Relaxed structures: Pd2CuSn

In Pd2CuSn, every Pd atom was replaced by Ni, Ag or Au. Each began in the structure of Pd2CuSn, and the atoms and the lattice relaxed within its symmetry.

Pd2CuSn (P4/mmm), relaxed in LDA (VASP):
{"group": "P4/mmm", "cell": {"a": 3.933, "c": 3.801}, "sites": [["Cu", "1c", 0.5, 0.5, 0], ["Pd", "2e", 0, 0.5, 0.5], ["Sn", "1a", 0, 0, 0]]}

Pd2CuSn (P4/mmm), relaxed in OFR2 (VASP):
{"group": "P4/mmm", "cell": {"a": 3.974, "c": 3.832}, "sites": [["Cu", "1c", 0.5, 0.5, 0], ["Pd", "2e", 0, 0.5, 0.5], ["Sn", "1a", 0, 0, 0]]}

Pd2CuSn (P4/mmm), relaxed in rev-vdW-DF2 (CP2K):
{"group": "P4/mmm", "cell": {"a": 4.044, "c": 3.916}, "sites": [["Cu", "1c", 0.5, 0.5, 0], ["Pd", "2e", 0, 0.5, 0.5], ["Sn", "1a", 0, 0, 0]]}

Ni2CuSn (P4/mmm), relaxed in OFR2 (VASP):
{"group": "P4/mmm", "cell": {"a": 3.768, "c": 3.612}, "sites": [["Cu", "1c", 0.5, 0.5, 0], ["Ni", "2e", 0, 0.5, 0.5], ["Sn", "1a", 0, 0, 0]]}

Ni2CuSn (P4/mmm), relaxed in r2SCAN+rVV10 (our DFT code):
{"group": "P4/mmm", "cell": {"a": 3.769, "c": 3.603}, "sites": [["Cu", "1c", 0.5, 0.5, 0], ["Ni", "2e", 0, 0.5, 0.5], ["Sn", "1a", 0, 0, 0]]}

Ni2CuSn (P4/mmm), relaxed in HSE06 (our DFT code):
{"group": "P4/mmm", "cell": {"a": 3.816, "c": 3.578}, "sites": [["Cu", "1c", 0.5, 0.5, 0], ["Ni", "2e", 0, 0.5, 0.5], ["Sn", "1a", 0, 0, 0]]}

Ag2CuSn (P4/mmm), relaxed in OFR2 (VASP):
{"group": "P4/mmm", "cell": {"a": 4.001, "c": 4.222}, "sites": [["Ag", "2e", 0, 0.5, 0.5], ["Cu", "1c", 0.5, 0.5, 0], ["Sn", "1a", 0, 0, 0]]}

Ag2CuSn (P4/mmm), relaxed in r2SCAN+rVV10 (our DFT code):
{"group": "P4/mmm", "cell": {"a": 4.009, "c": 4.235}, "sites": [["Ag", "2e", 0, 0.5, 0.5], ["Cu", "1c", 0.5, 0.5, 0], ["Sn", "1a", 0, 0, 0]]}

Ag2CuSn (P4/mmm), relaxed in HSE06 (our DFT code):
{"group": "P4/mmm", "cell": {"a": 4.036, "c": 4.364}, "sites": [["Ag", "2e", 0, 0.5, 0.5], ["Cu", "1c", 0.5, 0.5, 0], ["Sn", "1a", 0, 0, 0]]}

Au2CuSn (P4/mmm), unstable to distortion according to a learned potential, relaxed in PBEsol (our DFT code):
{"group": "P4/mmm", "cell": {"a": 4.102, "c": 4.051}, "sites": [["Au", "2e", 0, 0.5, 0.5], ["Cu", "1c", 0.5, 0.5, 0], ["Sn", "1a", 0, 0, 0]]}

Au2CuSn (P4/mmm), unstable to distortion according to a learned potential, relaxed in LDA (VASP):
{"group": "P4/mmm", "cell": {"a": 4.065, "c": 4.025}, "sites": [["Au", "2e", 0, 0.5, 0.5], ["Cu", "1c", 0.5, 0.5, 0], ["Sn", "1a", 0, 0, 0]]}

Au2CuSn (P4/mmm), unstable to distortion according to a learned potential, relaxed in OFR2 (VASP):
{"group": "P4/mmm", "cell": {"a": 4.113, "c": 4.049}, "sites": [["Au", "2e", 0, 0.5, 0.5], ["Cu", "1c", 0.5, 0.5, 0], ["Sn", "1a", 0, 0, 0]]}

Au2CuSn (P4/mmm), unstable to distortion according to a learned potential, relaxed in r2SCAN+rVV10 (our DFT code):
{"group": "P4/mmm", "cell": {"a": 4.126, "c": 4.032}, "sites": [["Au", "2e", 0, 0.5, 0.5], ["Cu", "1c", 0.5, 0.5, 0], ["Sn", "1a", 0, 0, 0]]}

Au2CuSn (P4/mmm), unstable to distortion according to a learned potential, relaxed in HSE06 (our DFT code):
{"group": "P4/mmm", "cell": {"a": 4.229, "c": 3.95}, "sites": [["Au", "2e", 0, 0.5, 0.5], ["Cu", "1c", 0.5, 0.5, 0], ["Sn", "1a", 0, 0, 0]]}

Au2CuSn (P4/mmm), unstable to distortion according to a learned potential, relaxed in rev-vdW-DF2 (CP2K):
{"group": "P4/mmm", "cell": {"a": 4.167, "c": 4.152}, "sites": [["Au", "2e", 0, 0.5, 0.5], ["Cu", "1c", 0.5, 0.5, 0], ["Sn", "1a", 0, 0, 0]]}

Ni2CuSn (P4/mmm), held on the lattice of Pd2CuSn, spin-polarized, relaxed in r2SCAN (our DFT code):
{"group": "P4/mmm", "cell": {"a": 3.999, "c": 3.839}, "sites": [["Cu", "1c", 0.5, 0.5, 0], ["Ni", "2e", 0, 0.5, 0.5], ["Sn", "1a", 0, 0, 0]]}

Ni2CuSn (P4/mmm), held on the lattice of Pd2CuSn, spin-polarized, relaxed in PBEsol (our DFT code):
{"group": "P4/mmm", "cell": {"a": 3.969, "c": 3.825}, "sites": [["Cu", "1c", 0.5, 0.5, 0], ["Ni", "2e", 0, 0.5, 0.5], ["Sn", "1a", 0, 0, 0]]}

Ni2CuSn (P4/mmm), held on the lattice of Pd2CuSn, spin-polarized, relaxed in OFR2 (VASP):
{"group": "P4/mmm", "cell": {"a": 3.974, "c": 3.833}, "sites": [["Cu", "1c", 0.5, 0.5, 0], ["Ni", "2e", 0, 0.5, 0.5], ["Sn", "1a", 0, 0, 0]]}

Ni2CuSn (P4/mmm), held on the lattice of Pd2CuSn, spin-polarized, relaxed in r2SCAN+rVV10 (our DFT code):
{"group": "P4/mmm", "cell": {"a": 3.982, "c": 3.822}, "sites": [["Cu", "1c", 0.5, 0.5, 0], ["Ni", "2e", 0, 0.5, 0.5], ["Sn", "1a", 0, 0, 0]]}

Ni2CuSn (P4/mmm), held on the lattice of Pd2CuSn, spin-polarized, relaxed in HSE06 (our DFT code) (doubtful):
{"group": "P4/mmm", "cell": {"a": 4.046, "c": 3.765}, "sites": [["Cu", "1c", 0.5, 0.5, 0], ["Ni", "2e", 0, 0.5, 0.5], ["Sn", "1a", 0, 0, 0]]}
